Relaxed structures: Mn3Ga4

One point defect at a time was put into Mn3Ga4: Mn vacancy (14-fold site); Ga-on-Mn antisite (11-fold site); Ga vacancy (11-fold site). The perfect cell has 28 atoms. Its lattice was held, and the atoms relaxed.

A neutral Mn vacancy (14-fold site) in Mn3Ga4 (R-3m), 28-atom cell, spin-polarized, relaxed in PBEsol:
{"group": "R-3m", "cell": {"a": 8.322, "c": 19.496}, "sites": [["Ga", "6c", 0, 0, 0.1262], ["Ga", "6c", 0, 0, 0.3833], ["Ga", "18h", 0.0042, 0.5021, 0.8684], ["Ga", "18h", 0.0066, 0.5033, 0.6148], ["Mn", "6c", 0, 0, 0.2577], ["Mn", "9e", 0, 0.5, 0], ["Mn", "18h", 0.006, 0.503, 0.2579]]}

A neutral Mn vacancy (14-fold site) in Mn3Ga4 (R-3m), 28-atom cell, spin-polarized, relaxed in r2SCAN (doubtful):
{"group": "R-3m", "cell": {"a": 8.443, "c": 19.91}, "sites": [["Ga", "6c", 0, 0, 0.1223], ["Ga", "6c", 0, 0, 0.381], ["Ga", "18h", 0.0022, 0.5011, 0.1302], ["Ga", "18h", 0.0084, 0.5042, 0.6178], ["Mn", "6c", 0, 0, 0.2502], ["Mn", "9e", 0, 0.5, 0], ["Mn", "18h", 0.002, 0.501, 0.2543]]}

A neutral Ga-on-Mn antisite (11-fold site) in Mn3Ga4 (R-3m), 28-atom cell, spin-polarized, relaxed in PBEsol:
{"group": "R3m", "cell": {"a": 8.322, "c": 19.496}, "sites": [["Ga", "3a", 0, 0, 0.1142], ["Ga", "3a", 0, 0, 0.3669], ["Ga", "3a", 0, 0, 0.6297], ["Ga", "3a", 0, 0, 0.7598], ["Ga", "3a", 0, 0, 0.8959], ["Ga", "9b", 0.0015, 0.5008, 0.887], ["Ga", "9b", 0.0085, 0.5042, 0.1142], ["Ga", "9b", 0.1703, 0.3407, 0.965], ["Ga", "9b", 0.1763, 0.3525, 0.6992], ["Mn", "3a", 0, 0, 0.2388], ["Mn", "3a", 0, 0, 0.4999], ["Mn", "9b", 0.0004, 0.5002, 0.7605], ["Mn", "9b", 0.0036, 0.5018, 0.24], ["Mn", "9b", 0.0041, 0.5021, 0.499]]}

A neutral Ga-on-Mn antisite (11-fold site) in Mn3Ga4 (R-3m), 28-atom cell, spin-polarized, relaxed in r2SCAN (doubtful):
{"group": "R3m", "cell": {"a": 8.443, "c": 19.91}, "sites": [["Ga", "3a", 0, 0, 0.117], ["Ga", "3a", 0, 0, 0.3695], ["Ga", "3a", 0, 0, 0.6274], ["Ga", "3a", 0, 0, 0.7508], ["Ga", "3a", 0, 0, 0.8915], ["Ga", "9b", 0.0012, 0.5006, 0.1144], ["Ga", "9b", 0.0016, 0.5008, 0.8862], ["Ga", "9b", 0.1685, 0.3369, 0.9658], ["Ga", "9b", 0.1761, 0.3522, 0.7001], ["Mn", "3a", 0, 0, 0.2454], ["Mn", "3a", 0, 0, 0.4991], ["Mn", "9b", 0.0048, 0.5024, 0.2403], ["Mn", "9b", 0.0067, 0.5034, 0.4994], ["Mn", "9b", 0.1684, 0.3368, 0.0936]]}

A neutral Ga vacancy (11-fold site) in Mn3Ga4 (R-3m), 28-atom cell, spin-polarized, relaxed in PBEsol:
{"group": "R3m", "cell": {"a": 8.322, "c": 19.496}, "sites": [["Ga", "3a", 0, 0, 0.1093], ["Ga", "3a", 0, 0, 0.3671], ["Ga", "3a", 0, 0, 0.8866], ["Ga", "9b", 0.004, 0.502, 0.3657], ["Ga", "9b", 0.167, 0.3341, 0.4454], ["Ga", "9b", 0.1675, 0.3349, 0.9661], ["Ga", "9b", 0.1698, 0.3396, 0.2252], ["Mn", "3a", 0, 0, 0.2363], ["Mn", "3a", 0, 0, 0.5014], ["Mn", "3a", 0, 0, 0.7587], ["Mn", "9b", 0.167, 0.3339, 0.0961], ["Mn", "9b", 0.1675, 0.335, 0.5716], ["Mn", "9b", 0.1678, 0.3356, 0.8326]]}
